Relaxed structures: Ca2SiO4

Biaxial strain was applied to Ca2SiO4 in the (100) plane. Positive strain is tensile. The atoms and the rest of the lattice relaxed, so that the only stress is the imposed one.

Ca2SiO4 (Pnma), relaxed in PBEsol (VASP):
{"group": "Pnma", "cell": {"a": 11.198, "b": 6.727, "c": 5.071}, "sites": [["Ca", "4a", 0, 0, 0], ["Ca", "4c", 0.2197, 0.75, 0.491], ["O", "4c", 0.0401, 0.75, 0.7036], ["O", "4c", 0.0929, 0.25, 0.7501], ["O", "8d", 0.1626, 0.0538, 0.2954], ["Si", "4c", 0.0963, 0.25, 0.4275]]}

Ca2SiO4 (Pnma), -2% biaxial strain in the (100) plane, relaxed in PBEsol (VASP):
{"group": "Pnma", "cell": {"a": 11.442, "b": 6.593, "c": 4.97}, "sites": [["Ca", "4a", 0, 0, 0], ["Ca", "4c", 0.22, 0.75, 0.4948], ["O", "4c", 0.0383, 0.75, 0.695], ["O", "4c", 0.0966, 0.25, 0.7572], ["O", "8d", 0.1611, 0.0507, 0.2933], ["Si", "4c", 0.0966, 0.25, 0.4296]]}

Ca2SiO4 (Pnma), -1% biaxial strain in the (100) plane, relaxed in PBEsol (VASP):
{"group": "Pnma", "cell": {"a": 11.318, "b": 6.66, "c": 5.02}, "sites": [["Ca", "4a", 0, 0, 0], ["Ca", "4c", 0.2199, 0.75, 0.4929], ["O", "4c", 0.0393, 0.75, 0.6994], ["O", "4c", 0.0948, 0.25, 0.7537], ["O", "8d", 0.1618, 0.0523, 0.2945], ["Si", "4c", 0.0964, 0.25, 0.4286]]}

Ca2SiO4 (Pnma), +1% biaxial strain in the (100) plane, relaxed in PBEsol (VASP):
{"group": "Pnma", "cell": {"a": 11.081, "b": 6.794, "c": 5.122}, "sites": [["Ca", "4a", 0, 0, 0], ["Ca", "4c", 0.2193, 0.75, 0.4894], ["O", "4c", 0.0408, 0.75, 0.7076], ["O", "4c", 0.0912, 0.25, 0.7465], ["O", "8d", 0.1633, 0.0553, 0.2963], ["Si", "4c", 0.0962, 0.25, 0.4264]]}

Ca2SiO4 (Pnma), +2% biaxial strain in the (100) plane, relaxed in PBEsol (VASP):
{"group": "Pnma", "cell": {"a": 10.968, "b": 6.862, "c": 5.173}, "sites": [["Ca", "4a", 0, 0, 0], ["Ca", "4c", 0.2189, 0.75, 0.4883], ["O", "4c", 0.0415, 0.75, 0.7114], ["O", "4c", 0.0896, 0.25, 0.743], ["O", "8d", 0.1642, 0.0568, 0.297], ["Si", "4c", 0.0963, 0.25, 0.4253]]}

Ca2SiO4 (Pnma), +2% biaxial strain in the (100) plane, other dimensions held, relaxed in PBEsol (VASP):
{"group": "Pnma", "cell": {"a": 11.198, "b": 6.862, "c": 5.173}, "sites": [["Ca", "4a", 0, 0, 0], ["Ca", "4c", 0.2193, 0.75, 0.4921], ["O", "4c", 0.0404, 0.75, 0.7081], ["O", "4c", 0.0909, 0.25, 0.7441], ["O", "8d", 0.1621, 0.0567, 0.2967], ["Si", "4c", 0.0955, 0.25, 0.4259]]}
